Computed properties of Rh3Cu4 (I4/mmm)

The starting structure is a calculated one from the Alexandria database (agm003257914).

Structure relaxed by r2SCAN in our DFT code. Relaxed separately: PBEsol (our DFT code), the machine-learned potential SevenNet-0 and the hybrid HSE06 (our DFT code).

Computing times, on virtual CPUs of a shared AMD EPYC server
Method | k-points | One run
r2SCAN (our DFT code) | 14×14×14 | 2.6 min on 1 CPU
r2SCAN (VASP) | 14×14×14 | not given
PBEsol (our DFT code) | 14×14×14 | 83 s on 1 CPU
r2SCAN+SOC (our DFT code) | 14×14×14 | 87 s on 6 CPUs
HSE06 (our DFT code) | 13×13×13 | 59 s on 16 CPUs
HISS (our DFT code) | 13×13×13 | 79 s on 16 CPUs
SevenNet-0 | n/a | under 1 s on 1 CPU
One run is the wall time to compute the 7-atom cell from scratch, at fixed geometry with those k-points, plus any analysis of its bands, orbitals and charges, which differs between methods.

HSE06 tends to make a metal's bands too wide and its moments too large, so a GGA is often nearer to measurement. The density of states is a broadened average over interpolated bands, and can be 20% or more from the value at the Fermi level itself.

{"space_group": "I4/mmm (No. 139)", "abc_angstrom": [2.682, 2.682, 24.406], "angles": [90, 90, 90], "sites": [["Cu", "4e", 0, 0, 0.1383], ["Cu", "4e", 0, 0, 0.4276], ["Rh", "2a", 0, 0, 0], ["Rh", "4e", 0, 0, 0.2872]]}

At 0 K, PBEsol finds no imaginary vibration at the zone centre. In r2SCAN it is unstable against its elements.

Method | Formation energy (eV/atom) | Bulk modulus (GPa) | Density of states within 0.4 eV of E_F (states/eV per atom) | Shear modulus (GPa)
r2SCAN | 0.050 | n/a | 0.96 | n/a
PBEsol | 0.062 | 211 | 1.00 | 81
SevenNet-0 | 0.066 | 175 | n/a | 40
HSE06 | 0.044 | n/a | 0.58 | n/a